Relaxed structures: Ta4Mo3

Films of Ta4Mo3 were cut with (001) or (100) faces. Each has the bulk's composition, and bare surfaces. Indices refer to the conventional cell of the ordered crystal (C2/m). On the cubic axes of the simpler crystal in which Mo and Ta aren't told apart, (001) is of the type {310} and (100) is of the type {210}. The in-plane lattice was held at the bulk's, and all atoms relaxed.

The (001) surface of Ta4Mo3 (C2/m), 14.1 Å film, relaxed in r2SCAN (VASP):
14
Lattice="3.222 0 0 -1.611 5.1647 0 0 0 26.198" pbc="T T F"
Mo 0 1.987 6.661
Ta 1.611 0.1 7.446
Ta 1.611 3.027 8.488
Mo 0 1.046 9.54
Ta 0 4.209 10.564
Ta 1.611 2.008 11.596
Mo 1.611 5.07 12.618
Mo 0 3.069 13.58
Ta 1.611 0.966 14.602
Ta 1.611 3.929 15.634
Mo 0 1.928 16.658
Ta 0 5.111 17.71
Ta 1.611 2.873 18.752
Mo 0 0.987 19.537

The (001) surface of Ta4Mo3 (C2/m), 14.1 Å film, relaxed in PBEsol (GPAW):
14
Lattice="3.1965 0 0 -1.5982 5.1198 0 0 0 26.198" pbc="T T F"
Mo 0 1.948 6.71
Ta 1.598 0.063 7.48
Ta 1.598 2.99 8.526
Mo 0 1.015 9.56
Ta 0 4.148 10.582
Ta 1.598 1.984 11.607
Mo 1.598 5.027 12.619
Mo 0 3.04 13.579
Ta 1.598 0.963 14.591
Ta 1.598 3.92 15.616
Mo 0 1.933 16.638
Ta 0 5.078 17.672
Ta 1.598 2.885 18.718
Mo 0 0.999 19.488
